Relaxed structures: CsRbH2Cl4

In CsRbH2Cl4, a fraction x of the Cl atoms was replaced by Br. Every composition used one cell of 8 atoms with 4 of these sites, and the atoms and the lattice relaxed.

CsRbH2Cl4 (I422), relaxed in PBEsol (VASP):
{"group": "I422", "cell": {"a": 7.15, "c": 8.627}, "sites": [["Cl", "8j", 0.1541, 0.3459, 0.75], ["Cs", "2a", 0, 0, 0], ["H", "4d", 0, 0.5, 0.25], ["Rb", "2b", 0, 0, 0.5]]}

CsRbH2Cl4 (I422), relaxed in SCAN+rVV10 (VASP):
{"group": "I422", "cell": {"a": 7.152, "c": 8.511}, "sites": [["Cl", "8j", 0.1535, 0.3465, 0.75], ["Cs", "2a", 0, 0, 0], ["H", "4d", 0, 0.5, 0.25], ["Rb", "2b", 0, 0, 0.5]]}

CsRbH2Cl4 (I422), relaxed in r2SCAN50 (VASP):
{"group": "I422", "cell": {"a": 7.198, "c": 8.633}, "sites": [["Cl", "8j", 0.1513, 0.3487, 0.75], ["Cs", "2a", 0, 0, 0], ["H", "4d", 0, 0.5, 0.25], ["Rb", "2b", 0, 0, 0.5]]}

CsRbH2Cl4 (I422), relaxed in vdW-DF-cx (SIESTA):
{"group": "I422", "cell": {"a": 7.158, "c": 8.642}, "sites": [["Cl", "8j", 0.156, 0.344, 0.75], ["Cs", "2a", 0, 0, 0], ["H", "4d", 0, 0.5, 0.25], ["Rb", "2b", 0, 0, 0.5]]}

CsRbH2BrCl3 (C2), relaxed in PBEsol (VASP):
{"group": "C2", "cell": {"a": 8.727, "b": 10.212, "c": 6.735, "beta": 129.95}, "sites": [["Br", "2b", 0, 0.5923, 0.5], ["Cl", "2b", 0, 0.913, 0.5], ["Cl", "4c", 0.1504, 0.2448, 0.8026], ["Cs", "2a", 0, 0.9936, 0], ["H", "2b", 0, 0.2462, 0.5], ["H", "2b", 0, 0.7691, 0.5], ["Rb", "2a", 0, 0.4962, 0]]}

CsRbH2BrCl3 (C2), relaxed in r2SCAN (VASP):
{"group": "C2", "cell": {"a": 8.77, "b": 10.343, "c": 6.806, "beta": 129.73}, "sites": [["Br", "2b", 0, 0.594, 0.5], ["Cl", "2b", 0, 0.9114, 0.5], ["Cl", "4c", 0.1473, 0.2438, 0.7979], ["Cs", "2a", 0, 0.9927, 0], ["H", "2b", 0, 0.2454, 0.5], ["H", "2b", 0, 0.7724, 0.5], ["Rb", "2a", 0, 0.4965, 0]]}

CsRbH2BrCl3 (C2), relaxed in SCAN+rVV10 (VASP):
{"group": "C2", "cell": {"a": 8.616, "b": 10.23, "c": 6.709, "beta": 129.52}, "sites": [["Br", "2b", 0, 0.5914, 0.5], ["Cl", "2b", 0, 0.9128, 0.5], ["Cl", "4c", 0.1502, 0.2436, 0.8012], ["Cs", "2a", 0, 0.9931, 0], ["H", "2b", 0, 0.2458, 0.5], ["H", "2b", 0, 0.7742, 0.5], ["Rb", "2a", 0, 0.4955, 0]]}

CsRbH2BrCl3 (C2), relaxed in r2SCAN50 (VASP):
{"group": "C2", "cell": {"a": 8.74, "b": 10.316, "c": 6.775, "beta": 129.72}, "sites": [["Br", "2b", 0, 0.5899, 0.5], ["Cl", "2b", 0, 0.9108, 0.5], ["Cl", "4c", 0.1484, 0.2419, 0.7964], ["Cs", "2a", 0, 0.9939, 0], ["H", "2b", 0, 0.2445, 0.5], ["H", "2b", 0, 0.7783, 0.5], ["Rb", "2a", 0, 0.4987, 0]]}

CsRbH2Br2Cl2 (C2), relaxed in PBEsol (VASP):
{"group": "C2", "cell": {"a": 11.392, "b": 7.395, "c": 7.335, "beta": 129.23}, "sites": [["Br", "4c", 0.2489, 0.3385, 0.401], ["Cl", "4c", 0.2492, 0.6539, 0.0855], ["Cs", "2a", 0, 0.9899, 0], ["H", "4c", 0.2489, 0.5151, 0.228], ["Rb", "2b", 0, 0.495, 0.5]]}

CsRbH2Br2Cl2 (C2), relaxed in r2SCAN (VASP):
{"group": "C2", "cell": {"a": 11.479, "b": 7.527, "c": 7.425, "beta": 129.43}, "sites": [["Br", "4c", 0.2485, 0.3387, 0.3985], ["Cl", "4c", 0.2492, 0.651, 0.0874], ["Cs", "2a", 0, 0.9891, 0], ["H", "4c", 0.2488, 0.5179, 0.2248], ["Rb", "2b", 0, 0.4958, 0.5]]}

CsRbH2Br2Cl2 (C2), relaxed in SCAN+rVV10 (VASP):
{"group": "C2", "cell": {"a": 11.28, "b": 7.466, "c": 7.325, "beta": 129.5}, "sites": [["Br", "4c", 0.2494, 0.8355, 0.5984], ["Cl", "4c", 0.2454, 0.6525, 0.0804], ["Cs", "2a", 0, 0.9918, 0], ["H", "4c", 0.2473, 0.5206, 0.2203], ["Rb", "2b", 0, 0.491, 0.5]]}

CsRbH2Br2Cl2 (C2), relaxed in r2SCAN50 (VASP):
{"group": "C2", "cell": {"a": 11.335, "b": 7.64, "c": 7.298, "beta": 128.69}, "sites": [["Br", "4c", 0.2482, 0.331, 0.403], ["Cl", "4c", 0.2427, 0.6479, 0.0813], ["Cs", "2a", 0, 0.993, 0], ["H", "4c", 0.2443, 0.5244, 0.2163], ["Rb", "2b", 0, 0.5002, 0.5]]}

CsRbH2Br2Cl2 (C2), relaxed in vdW-DF-cx (SIESTA):
{"group": "C2", "cell": {"a": 11.468, "b": 7.355, "c": 7.389, "beta": 129.9}, "sites": [["Br", "4c", 0.2471, 0.3408, 0.397], ["Cl", "4c", 0.246, 0.1582, 0.9137], ["Cs", "2a", 0, 0.9837, 0], ["H", "4c", 0.249, 0.0134, 0.7692], ["Rb", "2b", 0, 0.4916, 0.5]]}

CsRbH2Br3Cl (C2), relaxed in PBEsol (VASP):
{"group": "C2", "cell": {"a": 8.914, "b": 10.581, "c": 6.844, "beta": 129.88}, "sites": [["Br", "2b", 0, 0.5941, 0.5], ["Br", "4c", 0.1622, 0.2458, 0.8245], ["Cl", "2b", 0, 0.9057, 0.5], ["Cs", "2a", 0, 0.9955, 0], ["H", "2b", 0, 0.248, 0.5], ["H", "2b", 0, 0.7673, 0.5], ["Rb", "2a", 0, 0.4978, 0]]}

CsRbH2Br3Cl (C2), relaxed in r2SCAN (VASP):
{"group": "C2", "cell": {"a": 8.949, "b": 10.747, "c": 6.915, "beta": 129.53}, "sites": [["Br", "2b", 0, 0.5951, 0.5], ["Br", "4c", 0.1595, 0.2451, 0.8188], ["Cl", "2b", 0, 0.9032, 0.5], ["Cs", "2a", 0, 0.9954, 0], ["H", "2b", 0, 0.2476, 0.5], ["H", "2b", 0, 0.7702, 0.5], ["Rb", "2a", 0, 0.4982, 0]]}

CsRbH2Br3Cl (C2), relaxed in SCAN+rVV10 (VASP):
{"group": "C2", "cell": {"a": 8.762, "b": 10.631, "c": 6.824, "beta": 129.38}, "sites": [["Br", "2b", 0, 0.5946, 0.5], ["Br", "4c", 0.1608, 0.2437, 0.8216], ["Cl", "2b", 0, 0.9072, 0.5], ["Cs", "2a", 0, 0.9938, 0], ["H", "2b", 0, 0.2468, 0.5], ["H", "2b", 0, 0.7745, 0.5], ["Rb", "2a", 0, 0.4956, 0]]}

CsRbH2Br3Cl (C2), relaxed in r2SCAN50 (VASP):
{"group": "C2", "cell": {"a": 8.907, "b": 10.716, "c": 6.87, "beta": 129.49}, "sites": [["Br", "2b", 0, 0.5898, 0.5], ["Br", "4c", 0.1599, 0.2441, 0.8171], ["Cl", "2b", 0, 0.9026, 0.5], ["Cs", "2a", 0, 0.9964, 0], ["H", "2b", 0, 0.2477, 0.5], ["H", "2b", 0, 0.7759, 0.5], ["Rb", "2a", 0, 0.4994, 0]]}

CsRbH2Br4 (I422), relaxed in HSE06 (VASP):
{"group": "I422", "cell": {"a": 7.715, "c": 9.174}, "sites": [["Br", "8j", 0.1557, 0.3443, 0.75], ["Cs", "2a", 0, 0, 0], ["H", "4d", 0, 0.5, 0.25], ["Rb", "2b", 0, 0, 0.5]]}

CsRbH2Br4 (I422), relaxed in PBEsol (VASP):
{"group": "I422", "cell": {"a": 7.534, "c": 8.992}, "sites": [["Br", "8j", 0.1602, 0.3398, 0.75], ["Cs", "2a", 0, 0, 0], ["H", "4d", 0, 0.5, 0.25], ["Rb", "2b", 0, 0, 0.5]]}

CsRbH2Br4 (I422), relaxed in SCAN+rVV10 (VASP):
{"group": "I422", "cell": {"a": 7.575, "c": 8.833}, "sites": [["Br", "8j", 0.1588, 0.3412, 0.75], ["Cs", "2a", 0, 0, 0], ["H", "4d", 0, 0.5, 0.25], ["Rb", "2b", 0, 0, 0.5]]}

CsRbH2Br4 (I422), relaxed in r2SCAN50 (VASP):
{"group": "I422", "cell": {"a": 7.609, "c": 8.976}, "sites": [["Br", "8j", 0.1565, 0.3435, 0.75], ["Cs", "2a", 0, 0, 0], ["H", "4d", 0, 0.5, 0.25], ["Rb", "2b", 0, 0, 0.5]]}

CsRbH2Br4 (I422), relaxed in vdW-DF-cx (SIESTA):
{"group": "I422", "cell": {"a": 7.556, "c": 8.937}, "sites": [["Br", "8j", 0.1614, 0.3386, 0.75], ["Cs", "2a", 0, 0, 0], ["H", "4d", 0, 0.5, 0.25], ["Rb", "2b", 0, 0, 0.5]]}
